Relaxed structures: Sn3Si3P8

In Sn3Si3P8 at 1 GPa, every Si atom was replaced by Ti, V or Pb. Each began in the structure of Sn3Si3P8, and the atoms and the lattice relaxed at 1 GPa within its symmetry.

Sn3Ti3P8 (P-6), at 1 GPa, relaxed in PBEsol (VASP):
{"group": "P-6", "cell": {"a": 9.874, "c": 3.786}, "sites": [["P", "1d", "1/3", "2/3", 0.5], ["P", "1e", "2/3", "1/3", 0], ["P", "3j", 0.0259, 0.2384, 0], ["P", "3k", 0.0643, 0.6388, 0.5], ["Sn", "3j", 0.3877, 0.2652, 0], ["Ti", "3k", 0.1014, 0.4053, 0.5]]}

Sn3V3P8 (P-6), at 1 GPa, spin-polarized, relaxed in PBEsol (VASP):
{"group": "P-6", "cell": {"a": 9.705, "c": 3.65}, "sites": [["P", "1d", "1/3", "2/3", 0.5], ["P", "1e", "2/3", "1/3", 0], ["P", "3j", 0.0488, 0.2532, 0], ["P", "3k", 0.0736, 0.6407, 0.5], ["Sn", "3j", 0.38, 0.2533, 0], ["V", "3k", 0.107, 0.4137, 0.5]]}

Sn3Pb3P8 (P-6), at 1 GPa, relaxed in PBEsol (VASP):
{"group": "P-6", "cell": {"a": 10.177, "c": 3.287}, "sites": [["P", "1d", "1/3", "2/3", 0.5], ["P", "1e", "2/3", "1/3", 0], ["P", "3j", 0.1024, 0.5514, 0], ["P", "3k", 0.5425, 0.0854, 0.5], ["Pb", "3k", 0.162, 0.8378, 0.5], ["Sn", "3j", 0.3533, 0.1767, 0]]}
